Relaxed structures: Pd5AuAgIn5

Biaxial strain was applied to Pd5AuAgIn5 in the (100) plane. Positive strain is tensile. Indices refer to the conventional cell of the ordered crystal (Cm). The atoms and the rest of the lattice relaxed, so that the only stress is the imposed one.

Pd5AuAgIn5 (Cm), relaxed in r2SCAN (VASP):
{"group": "Cm", "cell": {"a": 9.64, "b": 5.644, "c": 9.07, "beta": 90.62}, "sites": [["Ag", "2a", 0.004, 0.5, 0.0081], ["Au", "2a", 0.182, 0.5, 0.2514], ["In", "2a", 0.0028, 0, 0.0014], ["In", "2a", 0.1707, 0.5, 0.7477], ["In", "2a", 0.3161, 0, 0.2543], ["In", "2a", 0.3302, 0, 0.7466], ["In", "2a", 0.4956, 0.5, 0.494], ["Pd", "2a", 0.4982, 0, 0.5], ["Pd", "4b", 0.2462, 0.2496, 0.5042], ["Pd", "4b", 0.2539, 0.2497, 0.9941]]}

Pd5AuAgIn5 (Cm), -1% biaxial strain in the (100) plane, relaxed in r2SCAN (VASP):
{"group": "Cm", "cell": {"a": 9.719, "b": 5.588, "c": 8.979, "beta": 90.57}, "sites": [["Ag", "2a", 0.4965, 0, 0.9925], ["Au", "2a", 0.3215, 0, 0.7488], ["In", "2a", 0.0035, 0, 0.506], ["In", "2a", 0.168, 0.5, 0.2532], ["In", "2a", 0.1825, 0.5, 0.746], ["In", "2a", 0.3311, 0, 0.2522], ["In", "2a", 0.4968, 0.5, 0.9976], ["Pd", "2a", 0.0015, 0.5, 0.5005], ["Pd", "4b", 0.2461, 0.2499, 0.0058], ["Pd", "4b", 0.2531, 0.2501, 0.4958]]}

Pd5AuAgIn5 (Cm), -1% biaxial strain in the (100) plane, relaxed in PBEsol (GPAW):
{"group": "Cm", "cell": {"a": 9.625, "b": 5.53, "c": 8.917, "beta": 90.52}, "sites": [["Ag", "2a", 0.4971, 0, 0.9944], ["Au", "2a", 0.324, 0, 0.7489], ["In", "2a", 0.0029, 0, 0.5076], ["In", "2a", 0.1679, 0.5, 0.2529], ["In", "2a", 0.1805, 0.5, 0.7463], ["In", "2a", 0.3311, 0, 0.2522], ["In", "2a", 0.4971, 0.5, 0.995], ["Pd", "2a", 0.0012, 0.5, 0.5003], ["Pd", "4b", 0.2466, 0.2498, 0.0053], ["Pd", "4b", 0.2526, 0.25, 0.4959]]}

Pd5AuAgIn5 (Cm), -0.5% biaxial strain in the (100) plane, relaxed in r2SCAN (VASP):
{"group": "Cm", "cell": {"a": 9.679, "b": 5.616, "c": 9.025, "beta": 90.59}, "sites": [["Ag", "2a", 0.0037, 0.5, 0.0078], ["Au", "2a", 0.1802, 0.5, 0.2513], ["In", "2a", 0.003, 0, 0.002], ["In", "2a", 0.1698, 0.5, 0.7478], ["In", "2a", 0.3167, 0, 0.2541], ["In", "2a", 0.3311, 0, 0.7467], ["In", "2a", 0.496, 0.5, 0.4941], ["Pd", "2a", 0.4984, 0, 0.4998], ["Pd", "4b", 0.2466, 0.2498, 0.5042], ["Pd", "4b", 0.2539, 0.2499, 0.9941]]}

Pd5AuAgIn5 (Cm), -0.5% biaxial strain in the (100) plane, relaxed in PBEsol (GPAW):
{"group": "Cm", "cell": {"a": 9.584, "b": 5.558, "c": 8.962, "beta": 90.54}, "sites": [["Ag", "2a", 0.0032, 0.5, 0.006], ["Au", "2a", 0.1779, 0.5, 0.2512], ["In", "2a", 0.0027, 0, 0.0047], ["In", "2a", 0.1697, 0.5, 0.7477], ["In", "2a", 0.3188, 0, 0.2538], ["In", "2a", 0.3313, 0, 0.747], ["In", "2a", 0.4967, 0.5, 0.4924], ["Pd", "2a", 0.4987, 0, 0.4998], ["Pd", "4b", 0.2472, 0.2498, 0.5041], ["Pd", "4b", 0.2534, 0.25, 0.9946]]}

Pd5AuAgIn5 (Cm), +0.5% biaxial strain in the (100) plane, relaxed in r2SCAN (VASP):
{"group": "Cm", "cell": {"a": 9.598, "b": 5.673, "c": 9.116, "beta": 90.64}, "sites": [["Ag", "2a", 0.0043, 0.5, 0.0084], ["Au", "2a", 0.1839, 0.5, 0.2514], ["In", "2a", 0.0027, 0, 0.0009], ["In", "2a", 0.1717, 0.5, 0.7477], ["In", "2a", 0.3155, 0, 0.2545], ["In", "2a", 0.3292, 0, 0.7465], ["In", "2a", 0.4951, 0.5, 0.4937], ["Pd", "2a", 0.498, 0, 0.5005], ["Pd", "4b", 0.2459, 0.2494, 0.5041], ["Pd", "4b", 0.254, 0.2494, 0.994]]}

Pd5AuAgIn5 (Cm), +0.5% biaxial strain in the (100) plane, relaxed in PBEsol (GPAW):
{"group": "Cm", "cell": {"a": 9.501, "b": 5.614, "c": 9.052, "beta": 90.58}, "sites": [["Ag", "2a", 0.0036, 0.5, 0.0064], ["Au", "2a", 0.1815, 0.5, 0.2513], ["In", "2a", 0.0023, 0, 0.0047], ["In", "2a", 0.1716, 0.5, 0.7475], ["In", "2a", 0.3176, 0, 0.254], ["In", "2a", 0.3294, 0, 0.7467], ["In", "2a", 0.4958, 0.5, 0.4923], ["Pd", "2a", 0.4985, 0, 0.5001], ["Pd", "4b", 0.2466, 0.2495, 0.504], ["Pd", "4b", 0.2533, 0.2495, 0.9944]]}

Pd5AuAgIn5 (Cm), +1% biaxial strain in the (100) plane, relaxed in r2SCAN (VASP):
{"group": "Cm", "cell": {"a": 9.556, "b": 5.701, "c": 9.161, "beta": 90.66}, "sites": [["Ag", "2a", 0.0046, 0.5, 0.0086], ["Au", "2a", 0.1859, 0.5, 0.2515], ["In", "2a", 0.0025, 0, 0.0007], ["In", "2a", 0.1728, 0.5, 0.7476], ["In", "2a", 0.3149, 0, 0.2546], ["In", "2a", 0.328, 0, 0.7464], ["In", "2a", 0.4946, 0.5, 0.4937], ["Pd", "2a", 0.4978, 0, 0.5009], ["Pd", "4b", 0.2455, 0.2493, 0.504], ["Pd", "4b", 0.254, 0.2491, 0.994]]}

Pd5AuAgIn5 (Cm), +1% biaxial strain in the (100) plane, relaxed in PBEsol (GPAW):
{"group": "Cm", "cell": {"a": 9.459, "b": 5.642, "c": 9.097, "beta": 90.59}, "sites": [["Ag", "2a", 0.0038, 0.5, 0.0066], ["Au", "2a", 0.1832, 0.5, 0.2513], ["In", "2a", 0.0021, 0, 0.0046], ["In", "2a", 0.1725, 0.5, 0.7474], ["In", "2a", 0.3172, 0, 0.2542], ["In", "2a", 0.3283, 0, 0.7466], ["In", "2a", 0.4954, 0.5, 0.4923], ["Pd", "2a", 0.4983, 0, 0.5004], ["Pd", "4b", 0.2463, 0.2494, 0.5039], ["Pd", "4b", 0.2533, 0.2493, 0.9944]]}

Pd5AuAgIn5 (Cm), +1% biaxial strain in the (100) plane, other dimensions held, relaxed in r2SCAN (VASP):
{"group": "Cm", "cell": {"a": 9.639, "b": 5.701, "c": 9.161, "beta": 90.62}, "sites": [["Ag", "2a", 0.0044, 0.5, 0.0084], ["Au", "2a", 0.1842, 0.5, 0.2514], ["In", "2a", 0.0026, 0, 0.0006], ["In", "2a", 0.1722, 0.5, 0.7476], ["In", "2a", 0.3151, 0, 0.2546], ["In", "2a", 0.3286, 0, 0.7463], ["In", "2a", 0.4951, 0.5, 0.4945], ["Pd", "2a", 0.4981, 0, 0.501], ["Pd", "4b", 0.2459, 0.2495, 0.504], ["Pd", "4b", 0.254, 0.2493, 0.9939]]}

Pd5AuAgIn5 (Cm), +1% biaxial strain in the (100) plane, other dimensions held, relaxed in PBEsol (GPAW):
{"group": "Cm", "cell": {"a": 9.542, "b": 5.642, "c": 9.097, "beta": 90.56}, "sites": [["Ag", "2a", 0.0038, 0.5, 0.0067], ["Au", "2a", 0.1819, 0.5, 0.2514], ["In", "2a", 0.0022, 0, 0.0035], ["In", "2a", 0.1719, 0.5, 0.7475], ["In", "2a", 0.3172, 0, 0.2543], ["In", "2a", 0.329, 0, 0.7466], ["In", "2a", 0.4958, 0.5, 0.493], ["Pd", "2a", 0.4985, 0, 0.5005], ["Pd", "4b", 0.2465, 0.2496, 0.504], ["Pd", "4b", 0.2534, 0.2495, 0.9944]]}
